Relaxed structures: Cu2GeS3

In Cu2GeS3, one Ge atom in 5 was replaced by B, Sn or Pb. All runs used one cell of 30 atoms, in which the atoms and the lattice relaxed.

B substituting for Ge in Cu2GeS3 (Imm2), 1 in 5, relaxed in r2SCAN:
30
Lattice="-5.4648 -5.4889 -2.6425 -5.4648 5.4889 -2.6425 7.2879 0 -5.2882" pbc="T T T"
S -2.042 0 -9.439
Cu -1.89 -1.786 -7.981
Cu -1.89 1.786 -7.981
S 3.652 -1.859 -6.661
S -0.035 -1.847 -6.676
S -0.035 1.847 -6.676
S 3.652 1.859 -6.661
S -3.673 -1.875 -6.592
S -3.673 1.875 -6.592
Ge 0.022 0 -5.465
Ge 3.753 0 -5.467
Cu 0.027 -3.704 -5.367
Ge -7.381 0 -5.435
Ge -3.679 0 -5.423
Cu 0.027 3.704 -5.367
Cu -3.678 -3.688 -5.21
Cu -3.678 3.688 -5.21
S 5.686 0 -4.164
S -1.778 -3.633 -3.989
S -5.52 0 -3.975
S -1.81 0 -4.006
S 1.875 0 -4.027
S -1.778 3.633 -3.989
S -5.451 -3.887 -3.831
S -5.451 3.887 -3.831
Cu -5.473 -1.941 -2.675
Cu -5.473 1.941 -2.675
Cu -1.737 -1.831 -2.594
Cu -1.737 1.831 -2.594
B 0.007 0 -0.164

B substituting for Ge in Cu2GeS3 (Imm2), 1 in 5, relaxed in PBEsol:
30
Lattice="-5.4471 -5.4531 -2.6126 -5.4471 5.4531 -2.6126 7.265 0 -5.2297" pbc="T T T"
S -2.054 0 -9.316
Cu -1.888 -1.771 -7.891
Cu -1.888 1.771 -7.891
S -0.038 -1.855 -6.622
S 3.639 -1.869 -6.604
S -0.038 1.855 -6.622
S 3.639 1.869 -6.604
S -3.663 -1.889 -6.53
S -3.663 1.889 -6.53
Ge -7.358 0 -5.374
Ge -3.668 0 -5.36
Ge 0.022 0 -5.4
Ge 3.744 0 -5.406
Cu 0.031 -3.679 -5.31
Cu 0.031 3.679 -5.31
Cu -3.662 -3.671 -5.148
Cu -3.662 3.671 -5.148
S 5.688 0 -4.102
S -1.765 -3.587 -3.96
S 1.874 0 -3.954
S -1.765 3.587 -3.96
S -5.506 0 -3.902
S -1.805 0 -3.932
S -5.432 -3.856 -3.79
S -5.432 3.856 -3.79
Cu -5.457 -1.918 -2.652
Cu -5.457 1.918 -2.652
Cu -1.732 -1.814 -2.565
Cu -1.732 1.814 -2.565
B 0.006 0 -0.14

Sn substituting for Ge in Cu2GeS3 (Imm2), 1 in 5, relaxed in r2SCAN:
30
Lattice="-5.6608 -5.591 -2.6488 -5.6608 5.591 -2.6488 7.5474 0 -5.2967" pbc="T T T"
S -1.744 0 -9.243
Cu -1.843 -1.896 -7.924
Cu 1.893 -1.818 -7.934
Cu 1.893 1.818 -7.934
Cu -1.843 1.896 -7.924
S -3.755 -1.857 -6.691
S -3.755 1.857 -6.691
S 0.025 -1.876 -6.628
S 3.771 -1.863 -6.643
S 0.025 1.876 -6.628
S 3.771 1.863 -6.643
Ge -7.513 0 -5.463
Ge -3.757 0 -5.478
Ge -0.01 0 -5.447
Ge 3.732 0 -5.44
Cu -3.775 -3.703 -5.341
Cu -0.02 -3.701 -5.255
Cu -3.775 3.703 -5.341
Cu -0.02 3.701 -5.255
S -5.671 -3.582 -4.086
S -5.671 3.582 -4.086
S -1.922 -3.723 -4.011
S -5.633 0 -4.049
S -1.898 0 -4.019
S 1.859 0 -4.011
S -1.922 3.723 -4.011
S 5.531 0 -3.942
Cu -1.917 -1.873 -2.67
Cu -1.917 1.873 -2.67
Sn 0.003 0 -0.149

Sn substituting for Ge in Cu2GeS3 (Imm2), 1 in 5, relaxed in PBEsol:
30
Lattice="-5.6462 -5.5551 -2.6193 -5.6462 5.5551 -2.6193 7.5278 0 -5.2375" pbc="T T T"
S -1.742 0 -9.113
Cu -1.84 -1.882 -7.834
Cu 1.888 -1.809 -7.84
Cu 1.888 1.809 -7.84
Cu -1.84 1.882 -7.834
S -3.746 -1.866 -6.634
S 0.025 -1.887 -6.573
S 3.762 -1.875 -6.588
S -3.746 1.866 -6.634
S 0.025 1.887 -6.573
S 3.762 1.875 -6.588
Ge -7.496 0 -5.4
Ge -3.748 0 -5.41
Ge -0.011 0 -5.382
Ge 3.724 0 -5.375
Cu -3.766 -3.68 -5.278
Cu -3.766 3.68 -5.278
Cu -0.019 -3.68 -5.194
Cu -0.019 3.68 -5.194
S -5.655 -3.537 -4.06
S -5.655 3.537 -4.06
S -1.918 -3.675 -3.986
S -5.621 0 -3.976
S -1.918 3.675 -3.986
S -1.891 0 -3.946
S 1.853 0 -3.941
S 5.52 0 -3.87
Cu -1.911 -1.86 -2.636
Cu -1.911 1.86 -2.636
Sn 0.004 0 -0.147

Pb substituting for Ge in Cu2GeS3 (Imm2), 1 in 5, relaxed in r2SCAN:
30
Lattice="-5.7223 -5.6145 -2.6464 -5.7223 5.6145 -2.6464 7.628 0 -5.2888" pbc="T T T"
S -1.496 0 -9.135
Cu -1.816 -1.933 -7.917
Cu -1.816 1.933 -7.917
S -3.777 -1.847 -6.745
S -3.777 1.847 -6.745
S 0.059 -1.894 -6.605
S 3.789 -1.857 -6.638
S 0.059 1.894 -6.605
S 3.789 1.857 -6.638
Ge -3.768 0 -5.5
Ge -7.548 0 -5.441
Ge -0.022 0 -5.44
Ge 3.712 0 -5.396
Cu -3.843 -3.673 -5.34
Cu -3.843 3.673 -5.34
Cu -0.051 -3.71 -5.233
Cu -0.051 3.71 -5.233
S -5.749 -3.518 -4.171
S -5.749 3.518 -4.171
S -5.623 0 -4.09
S -1.975 -3.735 -4.005
S -1.927 0 -4.029
S 1.817 0 -4.002
S -1.975 3.735 -4.005
S 5.356 0 -3.855
Cu -5.711 -1.847 -2.662
Cu -5.711 1.847 -2.662
Cu -1.951 -1.903 -2.641
Cu -1.951 1.903 -2.641
Pb 0.021 0 -0.029

Pb substituting for Ge in Cu2GeS3 (Imm2), 1 in 5, relaxed in PBEsol:
30
Lattice="-5.6862 -5.5772 -2.6205 -5.6862 5.5772 -2.6205 7.5802 0 -5.238" pbc="T T T"
S -1.533 0 -9.03
Cu -1.814 -1.914 -7.836
Cu -1.814 1.914 -7.836
S -3.757 -1.859 -6.684
S -3.757 1.859 -6.684
S 0.055 -1.904 -6.56
S 3.772 -1.87 -6.588
S 0.055 1.904 -6.56
S 3.772 1.87 -6.588
Ge -7.511 0 -5.391
Ge -3.749 0 -5.433
Ge -0.022 0 -5.384
Cu -3.812 -3.663 -5.295
Ge 3.701 0 -5.346
Cu -3.812 3.663 -5.295
Cu -0.044 -3.687 -5.182
Cu -0.044 3.687 -5.182
S -5.708 -3.479 -4.139
S -5.708 3.479 -4.139
S -1.961 -3.686 -3.984
S -5.607 0 -4.009
S -1.913 0 -3.952
S -1.961 3.686 -3.984
S 1.817 0 -3.935
S 5.364 0 -3.794
Cu -1.937 -1.878 -2.625
Cu -5.673 -1.825 -2.63
Cu -5.673 1.825 -2.63
Cu -1.937 1.878 -2.625
Pb 0.017 0 -0.054
